Crystal record: Pb4Sn3Se2Te5 (R3m)

The starting structure is that of PbTe (Fm-3m), with 3/7 of the Pb replaced by Sn and 2/7 of the Te replaced by Se in one ordered arrangement.

Structure relaxed by r2SCAN in the program VASP. Also run on that structure: the hybrid HSE06 (VASP). Relaxed separately: PBEsol (VASP) and the machine-learned potential PET-OMat-S.

Computing times, on virtual CPUs of a shared Intel Xeon server
Method | k-points | One run
r2SCAN (VASP) | 7×7×7 | 4 min on 12 CPUs
PBEsol (VASP) | 7×7×7 | 4.3 min on 8 CPUs
r2SCAN+rVV10 (VASP) | 7×7×7 | 42 min on 2 CPUs
HSE06 (VASP) | 4×4×4 | 54 min on 16 CPUs
PET-OMat-S | n/a | under 1 s on 1 CPU
One run is the wall time to compute the 14-atom cell from scratch, at fixed geometry with those k-points, plus any analysis of its bands, orbitals and charges, which differs between methods.

Spin-orbit coupling is left out of the properties listed below, though the crystal holds Pb and Te. A review of the runs doubts the band gap from r2SCAN (VASP), r2SCAN+rVV10 (VASP) and HSE06 (VASP), as the cell may not be fully relaxed.

The crystal is trigonal (R3m). Its primitive cell in POSCAR format:
Pb4Sn3Se2Te5
1.0
2.2497 -3.8967 0
2.2497 3.8967 0
-2.2497 1.2989 25.7223
Se Sn Te Pb
2 3 5 4
Direct
0.717 0.8585 0.5755
0.8601 0.4301 0.2902
0.2824 0.6412 0.9236
0.8534 0.9267 0.7801
0.4242 0.2121 0.6362
0.9973 0.9986 0.9959
0.5688 0.2844 0.8532
0.1399 0.5699 0.7098
0.2884 0.1442 0.4326
0.4317 0.7158 0.1475
0.0046 0.5023 0.5069
0.5702 0.7851 0.3553
0.1482 0.0741 0.2223
0.714 0.357 0.071

Property | Method and value
Band gap (eV) | r2SCAN gives 0.47, HSE06 gives 0.58, PBEsol gives 0.16
Formation energy (eV/atom) | r2SCAN gives −0.446, PBEsol gives −0.381, PET-OMat-S gives −0.402
Volume per atom (Å³) | r2SCAN gives 32.21, PBEsol gives 30.94, PET-OMat-S gives 32.85
Harmonic-mean electron mass (m_e) | r2SCAN gives 0.146
Harmonic-mean hole mass (m_e) | r2SCAN gives 0.16

In r2SCAN the conduction edge is mainly Pb p and Sn p.

At 0 K, PET-OMat-S finds a vibration that is very soft or unstable.